Relaxed structures: Sn4S7Se

The amount of P in Sn4S7Se was varied, by putting it in place of one S atom (site 5 of 5) in cells of 24 and 12 atoms. In each cell the atoms and the lattice relaxed.

P substituting for S (site 5 of 5) in Sn4S7Se (Pm), 7.14% P, spin-polarized, relaxed in PBE+D3(BJ) (VASP):
24
Lattice="-5.5776 0 6.444 5.5838 0 6.4494 5.5807 7.4425 0.0027" pbc="T T T"
S 4.162 5.618 2.135
Sn 0.092 0 3.216
Sn 5.552 3.74 3.201
S 1.463 5.564 4.208
S 1.453 1.887 4.354
S 7.034 5.556 4.356
S -1.476 0 5.351
S 4.16 0 5.385
Se 3.998 3.682 5.407
Se -1.582 3.76 5.404
Sn 5.707 1.834 6.447
Sn 0.126 5.608 6.445
Sn -0.029 1.834 6.467
Sn 5.551 5.609 6.47
P -3.972 0 7.525
S 1.428 0 7.527
S 1.463 3.652 7.551
S 7.044 3.791 7.553
S -1.514 1.83 8.589
S 4.166 1.825 8.582
S 4.067 5.612 8.592
Sn 5.556 3.703 9.648
Sn -0.036 0 9.68
S 1.466 1.878 10.655

P substituting for S (site 5 of 5) in Sn4S7Se (Pm), 14.3% P, relaxed in PBE+D3(BJ) (VASP):
12
Lattice="-5.335 0 0.0555 0.0644 0 -6.4992 0 -7.5229 0" pbc="T T T"
Sn -5.178 -5.679 -6.432
Sn -5.178 -1.844 -6.432
S -3.851 -3.761 -5.273
P -3.711 0 -5.329
S -1.452 -5.715 -4.377
S -1.452 -1.808 -4.377
Sn -0.079 -3.761 -3.277
Sn -5.252 0 -3.211
S -3.893 -5.582 -2.146
S -3.893 -1.94 -2.146
S -1.406 0 -1.106
Se -1.546 -3.761 -0.999
